Tetragonal CoNbMo2O10 from first principles

CoNbMo2O10 was derived from VNbMo2O10 (P4; itself made from VMoO5 by substitution) by replacing V by Co.

How was it computed?
We optimised the atoms and lattice with plane-wave PBE in GPAW, keeping the symmetry. For comparison we relaxed it with the machine-learned potential PET-OMat-S.

Computing times, on virtual CPUs of a shared server
Method | k-points | One run
PBE (GPAW) | 5×5×7 | 4.2 min on 8 CPUs
PET-OMat-S | n/a | under 1 s on 1 CPU
One run is the wall time to compute the 14-atom cell from scratch, at fixed geometry with those k-points, plus any analysis of its bands, orbitals and charges, which differs between methods.

The spins were started parallel, and another order may lie lower.

Where are the atoms?
data_CoNbMo2O10
_symmetry_space_group_name_H-M 'P4mm'
_symmetry_Int_Tables_number 99
_cell_length_a 6.971
_cell_length_b 6.971
_cell_length_c 4.169
_cell_angle_alpha 90
_cell_angle_beta 90
_cell_angle_gamma 90
loop_
_atom_site_label
_atom_site_fract_x
_atom_site_fract_y
_atom_site_fract_z
O1 0.2178 0.5 0.2616
O2 0.5 0.5 0.765
O3 0 0 0.2323
O4 0 0.2971 0.7387
Co1 0 0 0.818
Nb1 0.5 0.5 0.1852
Mo1 0 0.5 0.4993

Nb has 5 O at 1.75 to 1.99 Å; Mo has 4 O at 1.73 to 1.81 Å.

What is known of its stability?
At 0 K, PET-OMat-S finds it unstable, with imaginary vibration at the zone centre (down to 61i cm⁻¹).

What does the calculation predict?
Property | PBE | PET-OMat-S
Band gap (eV) | 0.32 | n/a
Formation energy (eV/atom) | −1.883 | n/a
Spin moment per atom (μB) | 0.29 | n/a
Volume per atom (Å³) | 14.47 | 14.60

In PBE the valence edge is mainly Co d and O p; the conduction edge is mainly Co d and O p.